Relaxed structures: CaPdAgSn2

The Pd and Ag atoms of CaPdAgSn2 were arranged in different patterns on the sites that they share. All patterns used one cell of 15 atoms with 6 of these sites, and the atoms and the lattice relaxed.

CaPdAgSn2 (F222), I-4m2 order, relaxed in r2SCAN (VASP):
{"group": "F222", "cell": {"a": 6.457, "b": 6.532, "c": 11.232}, "sites": [["Ag", "4c", 0.25, 0.25, 0.25], ["Ca", "4a", 0, 0, 0], ["Pd", "4d", 0.25, 0.25, 0.75], ["Sn", "8g", 0, 0, 0.375]]}

CaPdAgSn2 (F222), I-4m2 order, relaxed in PBEsol (VASP):
{"group": "F222", "cell": {"a": 6.408, "b": 6.483, "c": 11.116}, "sites": [["Ag", "4c", 0.25, 0.25, 0.25], ["Ca", "4a", 0, 0, 0], ["Pd", "4d", 0.25, 0.25, 0.75], ["Sn", "8g", 0, 0, 0.3746]]}

CaPdAgSn2 (F222), F222 order, unstable to distortion according to a learned potential, relaxed in PBEsol (VASP):
{"group": "F222", "cell": {"a": 6.422, "b": 11.092, "c": 19.497}, "sites": [["Ag", "4d", 0.25, 0.25, 0.75], ["Ag", "8h", 0.25, 0.25, 0.5859], ["Ca", "4a", 0, 0, 0], ["Ca", "8g", 0, 0, 0.3332], ["Pd", "4c", 0.25, 0.25, 0.25], ["Pd", "8h", 0.25, 0.25, 0.0806], ["Sn", "8f", 0, 0.1257, 0.5], ["Sn", "16k", 0.0182, 0.1254, 0.1663]]}

CaPdAgSn2 (C2), relaxed in PBEsol (VASP):
{"group": "C2", "cell": {"a": 6.201, "b": 21.372, "c": 5.867, "beta": 116.25}, "sites": [["Ag", "2b", 0, 0.0677, 0.5], ["Ag", "2b", 0, 0.2664, 0.5], ["Ag", "2b", 0, 0.597, 0.5], ["Ca", "2a", 0, 0.338, 0], ["Ca", "2a", 0, 0.6757, 0], ["Ca", "2a", 0, 0.9913, 0], ["Pd", "2b", 0, 0.3983, 0.5], ["Pd", "2b", 0, 0.7353, 0.5], ["Pd", "2b", 0, 0.9331, 0.5], ["Sn", "4c", 0.0911, 0.8353, 0.2753], ["Sn", "4c", 0.0949, 0.4947, 0.2717], ["Sn", "4c", 0.1015, 0.1686, 0.2681]]}
